Relaxed structures: In2Ga2Al3Sb7

One point defect at a time was put into In2Ga2Al3Sb7: Sb-on-Al antisite (site 2 of 3); In vacancy (site 1 of 2); Ga-on-In antisite (site 1 of 2). The perfect cell has 28 atoms. Its lattice was held, and the atoms relaxed.

In2Ga2Al3Sb7 (P1), relaxed in r2SCAN:
28
Lattice="-7.3438 2.2164 0.001 0 8.8657 0 1.3371 4.4328 -13.2427" pbc="T T T"
Sb -1.274 8.866 -12.876
Sb -1.274 13.299 -12.876
In -1.996 6.65 -11.318
In -1.996 11.083 -11.318
Sb -4.797 6.649 -10.905
Sb -4.797 11.082 -10.905
Al -5.362 8.866 -9.501
Al -5.362 13.299 -9.501
Sb -0.61 6.649 -8.849
Sb -0.61 11.082 -8.849
Ga -1.313 4.433 -7.521
Ga -1.313 8.866 -7.521
Sb -3.948 4.434 -7.239
Sb -3.948 8.866 -7.239
In -4.686 6.651 -5.688
In -4.686 11.083 -5.688
Sb -0.119 4.432 -5.141
Sb -0.119 8.865 -5.141
Al -0.685 2.216 -3.734
Al -0.685 6.649 -3.734
Sb -3.313 2.216 -3.221
Sb -3.313 6.649 -3.221
Ga -4.002 4.433 -1.891
Ga -4.002 8.866 -1.891
Sb -6.632 4.433 -1.432
Sb -6.632 8.865 -1.432
Al -7.318 6.649 -0.064
Al -7.318 11.082 -0.064

In2Ga2Al3Sb7 (P1), relaxed in PBEsol:
28
Lattice="-7.3119 2.2088 -0.0008 0 8.8353 0 1.328 4.4177 -13.1804" pbc="T T T"
Sb -1.274 8.835 -12.814
Sb -1.274 13.253 -12.814
In -1.989 6.627 -11.264
In -1.989 11.045 -11.264
Sb -4.776 6.626 -10.856
Sb -4.776 11.044 -10.856
Al -5.341 8.836 -9.459
Al -5.341 13.253 -9.459
Sb -0.612 6.626 -8.807
Sb -0.612 11.043 -8.807
Ga -1.31 4.417 -7.488
Ga -1.31 8.835 -7.488
Sb -3.934 4.419 -7.203
Sb -3.934 8.837 -7.203
In -4.667 6.628 -5.662
In -4.667 11.046 -5.662
Sb -0.118 4.416 -5.12
Sb -0.118 8.834 -5.12
Al -0.681 2.208 -3.718
Al -0.681 6.626 -3.718
Sb -3.3 2.208 -3.206
Sb -3.3 6.626 -3.206
Ga -3.985 4.418 -1.884
Ga -3.985 8.835 -1.884
Sb -6.602 4.417 -1.427
Sb -6.602 8.835 -1.427
Al -7.286 6.627 -0.067
Al -7.286 11.044 -0.067

A neutral Sb-on-Al antisite (site 2 of 3) in In2Ga2Al3Sb7 (P1), 28-atom cell, relaxed in r2SCAN:
28
Lattice="-7.3438 2.2164 0.001 0 8.8657 0 1.3371 4.4328 -13.2427" pbc="T T T"
Al -5.948 6.734 -13.186
Sb -1.268 8.861 -12.917
Sb -1.228 13.31 -12.847
In -2.028 11.063 -11.392
In -1.982 6.667 -11.323
Sb -4.797 11.055 -10.873
Sb -4.759 6.694 -10.823
Al -5.362 13.295 -9.528
Al -5.35 8.882 -9.43
Sb -0.618 11.04 -8.968
Sb -0.604 6.64 -8.856
Ga -1.347 4.365 -7.672
Ga -1.328 8.871 -7.588
Sb -3.944 4.404 -7.281
Sb -3.938 8.877 -7.199
In -4.693 6.617 -5.759
In -4.671 11.096 -5.681
Sb -0.114 4.195 -5.364
Sb -0.109 8.978 -5.239
Al -0.705 2.204 -3.72
Sb -0.667 6.571 -3.688
Sb -3.325 2.244 -3.22
Sb -3.543 6.697 -3.204
Ga -4.034 4.436 -1.886
Ga -3.968 8.937 -1.826
Sb -6.65 4.455 -1.42
Sb -6.487 8.934 -1.101
Al -7.304 6.652 -0.012

A neutral Sb-on-Al antisite (site 2 of 3) in In2Ga2Al3Sb7 (P1), 28-atom cell, relaxed in PBEsol:
28
Lattice="-7.3119 2.2088 -0.0008 0 8.8353 0 1.328 4.4177 -13.1804" pbc="T T T"
Al -5.946 6.707 -13.141
Sb -1.271 8.822 -12.845
Sb -1.247 13.263 -12.784
In -1.98 6.64 -11.257
In -2.017 11.021 -11.331
Sb -4.748 6.665 -10.787
Sb -4.774 11.023 -10.828
Al -5.338 13.251 -9.484
Al -5.334 8.85 -9.4
Sb -0.615 11.008 -8.915
Sb -0.606 6.625 -8.806
Ga -1.336 4.359 -7.629
Ga -1.327 8.848 -7.548
Sb -3.923 4.394 -7.246
Sb -3.928 8.85 -7.17
In -4.655 6.596 -5.727
In -4.652 11.064 -5.662
Sb -0.096 4.157 -5.328
Sb -0.103 8.977 -5.213
Al -0.707 2.198 -3.672
Sb -0.652 6.551 -3.7
Sb -3.319 2.237 -3.209
Sb -3.506 6.666 -3.183
Ga -4.009 4.416 -1.875
Ga -3.955 8.904 -1.83
Sb -6.612 4.439 -1.405
Sb -6.485 8.893 -1.139
Al -7.281 6.623 -0.016

A neutral In vacancy (site 1 of 2) in In2Ga2Al3Sb7 (P1), 28-atom cell, spin-polarized, relaxed in r2SCAN:
27
Lattice="-7.3438 2.2164 0.001 0 8.8657 0 1.3371 4.4328 -13.2427" pbc="T T T"
Sb -1.297 13.27 -12.952
Sb -1.281 8.878 -12.912
In -2.01 6.633 -11.348
In -2.003 11.088 -11.312
Sb -4.82 6.647 -10.884
Sb -4.8 11.118 -10.8
Al -5.32 8.852 -9.396
Al -5.341 13.356 -9.33
Sb -0.613 6.644 -8.856
Sb -0.667 11.116 -8.806
Ga -1.399 8.853 -7.515
Ga -1.354 4.474 -7.408
Sb -4.005 8.596 -7.056
Sb -4.008 4.788 -6.969
In -4.657 11.098 -5.8
Sb 0.166 4.41 -5.209
Sb -0.096 8.856 -5.164
Al -0.648 2.261 -3.795
Al -0.669 6.571 -3.841
Sb -3.372 6.594 -3.435
Sb -3.3 2.211 -3.286
Ga -4.012 4.432 -1.97
Ga -4.01 8.814 -2.027
Sb -6.654 8.847 -1.472
Sb -6.637 4.433 -1.434
Al -7.316 11.067 -0.077
Al -7.297 6.653 -0.019

A neutral In vacancy (site 1 of 2) in In2Ga2Al3Sb7 (P1), 28-atom cell, spin-polarized, relaxed in PBEsol:
27
Lattice="-7.3119 2.2088 -0.0008 0 8.8353 0 1.328 4.4177 -13.1804" pbc="T T T"
Sb -1.282 8.857 -12.868
Sb -1.297 13.215 -12.927
In -2.009 6.606 -11.321
In -1.999 11.058 -11.26
Sb -4.807 6.615 -10.81
Sb -4.784 11.087 -10.701
Al -5.306 8.812 -9.315
Al -5.344 13.321 -9.225
Sb -0.636 6.618 -8.814
Sb -0.707 11.087 -8.73
Ga -1.421 8.813 -7.453
Ga -1.38 4.477 -7.332
Sb -4.021 8.501 -6.949
Sb -4.024 4.867 -6.826
In -4.622 11.064 -5.78
Sb 0.272 4.402 -5.214
Sb -0.08 8.819 -5.129
Al -0.619 2.271 -3.785
Al -0.683 6.524 -3.827
Sb -3.427 6.548 -3.65
Sb -3.266 2.204 -3.274
Ga -3.966 8.722 -2.092
Ga -3.967 4.467 -2.011
Sb -6.602 8.804 -1.482
Sb -6.582 4.424 -1.424
Al -7.272 11.02 -0.084
Al -7.254 6.634 -0.001

A neutral Ga-on-In antisite (site 1 of 2) in In2Ga2Al3Sb7 (P1), 28-atom cell, relaxed in r2SCAN:
28
Lattice="-7.3438 2.2164 0.001 0 8.8657 0 1.3371 4.4328 -13.2427" pbc="T T T"
Sb -1.279 8.883 -12.897
Sb -1.286 13.282 -12.912
In -2.01 6.646 -11.355
In -2.002 11.087 -11.314
Sb -4.811 6.641 -10.897
Sb -4.8 11.088 -10.85
Al -5.365 8.847 -9.465
Al -5.373 13.317 -9.44
Sb -0.628 6.649 -8.869
Sb -0.647 11.082 -8.825
Ga -1.312 4.453 -7.495
Ga -1.346 8.845 -7.505
Sb -3.989 8.777 -7.159
Sb -3.964 4.52 -7.149
Ga -4.671 6.647 -5.694
In -4.683 11.084 -5.69
Sb 0.023 4.433 -5.172
Sb -0.114 8.865 -5.138
Al -0.674 6.629 -3.763
Al -0.651 2.237 -3.746
Sb -3.347 6.637 -3.351
Sb -3.29 2.229 -3.235
Ga -3.996 8.848 -1.951
Ga -4.004 4.452 -1.928
Sb -6.627 4.439 -1.42
Sb -6.632 8.859 -1.441
Al -7.321 11.077 -0.067
Al -7.31 6.655 -0.034

A neutral Ga-on-In antisite (site 1 of 2) in In2Ga2Al3Sb7 (P1), 28-atom cell, relaxed in PBEsol:
28
Lattice="-7.3119 2.2088 -0.0008 0 8.8353 0 1.328 4.4177 -13.1804" pbc="T T T"
Sb -1.286 13.237 -12.85
Sb -1.279 8.853 -12.835
In -2.003 6.624 -11.302
In -1.994 11.049 -11.259
Sb -4.79 6.618 -10.848
Sb -4.778 11.051 -10.799
Al -5.343 8.817 -9.423
Al -5.351 13.271 -9.396
Sb -0.63 6.627 -8.829
Sb -0.649 11.043 -8.782
Ga -1.309 4.438 -7.462
Ga -1.343 8.815 -7.471
Sb -3.948 4.505 -7.113
Sb -3.974 8.747 -7.124
Ga -4.652 6.625 -5.667
In -4.665 11.046 -5.665
Sb 0.023 4.418 -5.151
Sb -0.114 8.834 -5.115
Al -0.649 2.231 -3.73
Al -0.672 6.604 -3.745
Sb -3.334 6.614 -3.336
Sb -3.279 2.221 -3.221
Ga -3.987 4.438 -1.921
Ga -3.979 8.817 -1.945
Sb -6.598 4.424 -1.415
Sb -6.602 8.828 -1.436
Al -7.289 11.039 -0.071
Al -7.278 6.633 -0.035
